Relaxed structures: Ca4Mg

Films of Ca4Mg with (110) faces were cut to different thicknesses. Each has the bulk's composition, and bare surfaces. The in-plane lattice was held at the bulk's, and all atoms relaxed.

The (110) surface of Ca4Mg (I4/m), 6.8 Å film, relaxed in r2SCAN:
5
Lattice="7.192 0.0008 0 -1.1477 3.8967 0 0 0 17.8358" pbc="T T F"
Ca 4.873 3.553 6.499
Ca 2.379 0.701 7.593
Mg -0.574 1.948 8.918
Ca 3.665 3.197 10.243
Ca 1.171 0.345 11.337

The (110) surface of Ca4Mg (I4/m), 6.8 Å film, relaxed in PBEsol:
5
Lattice="7.0705 0.0001 0 -1.1286 3.8321 0 0 0 17.8358" pbc="T T F"
Ca 4.794 3.494 6.527
Ca 2.351 0.692 7.611
Mg -0.564 1.916 8.918
Ca 3.591 3.14 10.225
Ca 1.147 0.338 11.308

The (110) surface of Ca4Mg (I4/m), 20.3 Å film, relaxed in r2SCAN:
15
Lattice="7.192 0.0008 0 -1.1477 3.8967 0 0 0 31.4007" pbc="T T F"
Ca 5.021 3.596 6.34
Ca 2.512 0.74 7.321
Mg -0.355 2.013 8.77
Ca 3.813 3.24 10.003
Ca 1.421 0.418 11.239
Ca 5.349 1.575 13.191
Ca 1.791 2.645 14.378
Mg 0 0 15.7
Ca 4.253 1.253 17.023
Ca 0.696 2.322 18.21
Ca 4.624 3.479 20.162
Ca 2.231 0.657 21.397
Mg 6.399 1.885 22.631
Ca 3.532 3.158 24.08
Ca 1.023 0.301 25.06

The (110) surface of Ca4Mg (I4/m), 20.3 Å film, relaxed in PBEsol:
15
Lattice="7.0705 0.0001 0 -1.1286 3.8321 0 0 0 31.4007" pbc="T T F"
Ca 5.008 3.557 6.517
Ca 2.536 0.747 7.482
Mg -0.296 1.995 8.92
Ca 3.781 3.196 10.114
Ca 1.44 0.424 11.352
Ca 5.278 1.554 13.226
Ca 1.784 2.608 14.408
Mg 0 0 15.7
Ca 4.158 1.225 16.992
Ca 0.664 2.278 18.175
Ca 4.501 3.408 20.049
Ca 2.161 0.636 21.286
Mg 6.238 1.837 22.481
Ca 3.406 3.085 23.918
Ca 0.934 0.275 24.884
